BaBi2 (Fd-3m)

This crystal was derived from BaBi2 (P21/m; itself a constructed crystal) by relaxing it anew from a structure of space group Fd-3m.

Method
r2SCAN: meta-GGA DFT (our DFT code), gave the structure
HSE06: hybrid DFT (our DFT code), relaxed for itself
PBEsol: plane-wave DFT (our DFT code), relaxed for itself
MACE-MPA-0: machine-learned potential, relaxed for itself

Computing times, on virtual CPUs of a shared AMD EPYC server
Method | k-points | One run
r2SCAN (our DFT code) | 6×6×6 | 31 s on 1 CPU
r2SCAN (GPAW) | 6×6×6 | not given
PBEsol (our DFT code) | 6×6×6 | 19 s on 1 CPU
r2SCAN+SOC (our DFT code) | 6×6×6 | 44 s on 1 CPU
HSE06 (our DFT code) | 5×5×5 | 56 s on 4 CPUs
MACE-MPA-0 | n/a | under 1 s on 1 CPU
One run is the wall time to compute the 6-atom cell from scratch, at fixed geometry with those k-points, plus any analysis of its bands, orbitals and charges, which differs between methods.

HSE06 tends to make a metal's bands too wide and its moments too large, so a GGA is often nearer to measurement. The density of states is a broadened average over interpolated bands, and can be 20% or more from the value at the Fermi level itself.

Structure
The crystal is cubic (Fd-3m). Its primitive cell in JSON:
{"lattice_angstrom": [[0.0, 4.7919, 4.7919], [4.7919, 0.0, 4.7919], [4.7919, 4.7919, 0.0]], "species": ["Ba", "Ba", "Bi", "Bi", "Bi", "Bi"], "fractional": [[0.75, 0.75, 0.75], [0.5, 0.5, 0.5], [0.125, 0.125, 0.125], [0.625, 0.125, 0.125], [0.125, 0.125, 0.625], [0.125, 0.625, 0.125]]}

Properties
Method | Formation energy (eV/atom) | Volume per atom (Å³) | Bulk modulus (GPa) | Density of states at E_F (states/eV per atom)
r2SCAN | −0.647 | 36.68 | n/a | 0.57
HSE06 | −0.651 | 36.32 | n/a | 0.44
PBEsol | −0.619 | 35.14 | 41 | 0.61
MACE-MPA-0 | −0.586 | 37.37 | 34 | n/a

It has no band gap in r2SCAN, and the states at the Fermi level are mainly Bi p. It has none in HSE06 either. BLYP in the program VASP disagrees on the volume per atom, giving 40.12 Å³.

Stability
At 0 K, PBEsol finds no imaginary vibration at the zone centre, though MACE-MPA-0 finds a vibration that is very soft or unstable. In r2SCAN another structure, of space group P21/m, lies 152 meV/atom lower.